LuGa2Al4P7 (Imm2)

LuGa2Al4P7 was derived from InGa2Al4P7 (Imm2; itself made from AlP by substitution) by replacing In by Lu.

r2SCAN: meta-GGA DFT (VASP), gave the structure
HSE06: hybrid DFT (VASP), at the r2SCAN geometry
PBEsol: plane-wave DFT (VASP), relaxed for itself

Computing times, on virtual CPUs of a shared Intel Xeon server
Method | k-points | One run
r2SCAN (VASP) | 8×8×8 | 5 min on 16 CPUs
PBEsol (VASP) | 8×8×8 | 5 min on 12 CPUs
revTPSS (VASP) | 8×8×8 | 23 min on 8 CPUs
MS-B86bl (VASP) | 8×8×8 | 8 min on 8 CPUs
HSE06 (VASP) | 4×4×4 | 64 min on 16 CPUs
One run is the wall time to compute the 14-atom cell from scratch, at fixed geometry with those k-points, plus any analysis of its bands, orbitals and charges, which differs between methods.

A machine-learned potential finds that this structure, once disturbed, distorts and gains at least 10 meV per atom. The formation energy's elemental references include orthorhombic P.

The crystal is orthorhombic (Imm2). Its primitive cell in extended XYZ format, in Å:
14
Lattice="0 -3.9124 0 -3.9135 0 0 1.9567 -1.9562 -19.6929" pbc="T T T"
Al 0 -3.912 -16.71
Al -1.957 -1.956 -14.007
Al -1.957 -1.956 -8.612
Al 0 -3.912 -5.903
P -1.957 -3.912 -18.055
P 0 -1.956 -15.36
P -1.957 -3.912 -12.664
P 0 -1.956 -9.959
P -1.957 -3.912 -7.263
P 0 -1.956 -4.559
P -1.957 -3.912 -1.069
Ga -1.957 -1.956 -19.412
Ga 0 -3.912 -11.31
Lu -1.957 -1.956 -2.814

At 0 K, the machine-learned potential PET-OMAD-S finds it unstable, with imaginary vibration at the zone centre (down to 28i cm⁻¹).

Property | Method and value
Band gap (eV) | r2SCAN gives 1.28, HSE06 gives 1.74, PBEsol gives 0.91
Formation energy (eV/atom) | r2SCAN gives −0.705, PBEsol gives −0.539
Volume per atom (Å³) | r2SCAN gives 21.54, PBEsol gives 21.40
Harmonic-mean electron mass (m_e) | r2SCAN gives 1.898, PBEsol gives 2.092

In r2SCAN the gap is indirect; the valence edge is mainly P p.